Computed properties of YNi5Zn7 (Imm2)

This crystal was modelled from YCo5Zn7 (Imm2) by replacing Co by Ni.

Method
We optimised the atoms and lattice with plane-wave PBEsol, keeping the symmetry. We then ran the hybrid HSE06 on the result. For comparison we relaxed it with the machine-learned potential PET-OMat-S and r2SCAN.

Computing times, on virtual CPUs of a shared Intel Xeon server
Method | k-points | One run
PBEsol | 7×7×7 | 2.3 min on 1 CPU
r2SCAN | 7×7×7 | 2.2 min on 1 CPU
HSE06 | 7×7×7 | 2.2 min on 12 CPUs
HSEsol | 7×7×7 | 2.1 min on 12 CPUs
PET-OMat-S | n/a | under 1 s on 1 CPU
PBEsol+DMFT (w2dynamics) | 8×8×8 | not given
One run is the wall time to compute the 13-atom cell from scratch, at fixed geometry with those k-points, plus any analysis of its bands, orbitals and charges, which differs between methods. DMFT's k-points and times are for primitive cells, which can have fewer atoms, and one run covers its bands and all the iterations of its loop.

The properties listed below are for a state with no moment on Ni. HSE06 tends to make a metal's bands too wide and its moments too large, so a GGA is often nearer to measurement. The density of states is a broadened average over interpolated bands, and can be 20% or more from the value at the Fermi level itself.

Properties
Property | PBEsol | HSE06 | PET-OMat-S | r2SCAN
Formation energy (eV/atom) | −0.314 | n/a | −0.310 | −0.298
Volume per atom (Å³) | 13.25 | n/a | 13.94 | 13.43
Bulk modulus (GPa) | n/a | n/a | 115 | n/a
Density of states within 0.4 eV of E_F (states/eV per atom) | 0.53 | 0.35 | n/a | 0.50
Highest phonon at Γ (cm⁻¹) | n/a | n/a | 291 | 303

It has no band gap in PBEsol. It has none in HSE06 or HSEsol either. Dynamical mean-field theory (PBEsol+DMFT in w2dynamics; U = 8.5 eV and J = 0.93 eV on Ni d) describes the paramagnet at 600 K. Such results depend on U and J. The paramagnet is a Fermi liquid. It has a mass enhancement of 1.2 and no large unscreened d moment.

Stability
At 0 K, r2SCAN finds no imaginary vibration at the zone centre.

Structure
data_YNi5Zn7
_symmetry_space_group_name_H-M 'Imm2'
_symmetry_Int_Tables_number 44
_cell_length_a 4.927
_cell_length_b 8.394
_cell_length_c 8.329
_cell_angle_alpha 90
_cell_angle_beta 90
_cell_angle_gamma 90
loop_
_atom_site_label
_atom_site_fract_x
_atom_site_fract_y
_atom_site_fract_z
Ni1 0.5 0 0.2093
Ni2 0.2487 0.2496 0.2334
Zn1 0 0 0.65
Zn2 0 0 0.3362
Zn3 0 0.5 0.2583
Zn4 0 0.286 0.4868
Zn5 0 0.3472 0.9755
Y1 0 0 0.0011